Relaxed structures: KCaCO3F

In KCaCO3F, one K atom in 4 was replaced by Na, Rb or Ba. All runs used one cell of 28 atoms, in which the atoms and the lattice relaxed.

Na substituting for K in KCaCO3F (P-6m2), 1 in 4, relaxed in PBE:
{"group": "Fmm2", "cell": {"a": 8.868, "b": 10.297, "c": 17.767}, "sites": [["C", "8b", 0.25, 0.25, 0.2508], ["C", "8d", 0.228, 0, 0.4986], ["Ca", "8b", 0.25, 0.25, 0.4163], ["Ca", "8d", 0.2496, 0, 0.1669], ["F", "4a", 0, 0, 0.1587], ["F", "4a", 0, 0, 0.677], ["F", "8c", 0, 0.2207, 0.9186], ["K", "4a", 0, 0, 0.8346], ["K", "8c", 0, 0.24, 0.082], ["Na", "4a", 0, 0, 0.3328], ["O", "8b", 0.25, 0.25, 0.178], ["O", "8d", 0.2135, 0, 0.4261], ["O", "16e", 0.2319, 0.142, 0.2872], ["O", "16e", 0.2365, 0.1087, 0.535]]}

Rb substituting for K in KCaCO3F (P-6m2), 1 in 4, relaxed in PBE:
{"group": "Fmm2", "cell": {"a": 9.06, "b": 10.348, "c": 17.928}, "sites": [["C", "8b", 0.25, 0.25, 0.2496], ["C", "8d", 0.2464, 0, 0.0004], ["Ca", "8b", 0.25, 0.25, 0.4176], ["Ca", "8d", 0.2487, 0, 0.6659], ["F", "4a", 0, 0, 0.1658], ["F", "4a", 0, 0, 0.6634], ["F", "8c", 0, 0.2475, 0.4189], ["K", "4a", 0, 0, 0.8331], ["K", "8c", 0, 0.2493, 0.5834], ["O", "8b", 0.25, 0.25, 0.1773], ["O", "8d", 0.2422, 0, 0.9282], ["O", "16e", 0.2424, 0.1419, 0.7857], ["O", "16e", 0.2488, 0.1084, 0.0365], ["Rb", "4a", 0, 0, 0.3332]]}

Ba substituting for K in KCaCO3F (P-6m2), 1 in 4, relaxed in PBE:
{"group": "Fmm2", "cell": {"a": 9.122, "b": 10.381, "c": 17.953}, "sites": [["Ba", "4a", 0, 0, 0.3342], ["C", "8b", 0.25, 0.25, 0.2503], ["C", "8d", 0.2424, 0, 0.4997], ["Ca", "8b", 0.25, 0.25, 0.4207], ["Ca", "8d", 0.2498, 0, 0.6627], ["F", "4a", 0, 0, 0.1793], ["F", "4a", 0, 0, 0.6679], ["F", "8c", 0, 0.2314, 0.409], ["K", "4a", 0, 0, 0.8302], ["K", "8c", 0, 0.2453, 0.5852], ["O", "8b", 0.25, 0.25, 0.1784], ["O", "8d", 0.2447, 0, 0.4271], ["O", "16e", 0.2427, 0.1421, 0.2867], ["O", "16e", 0.2495, 0.1083, 0.5356]]}
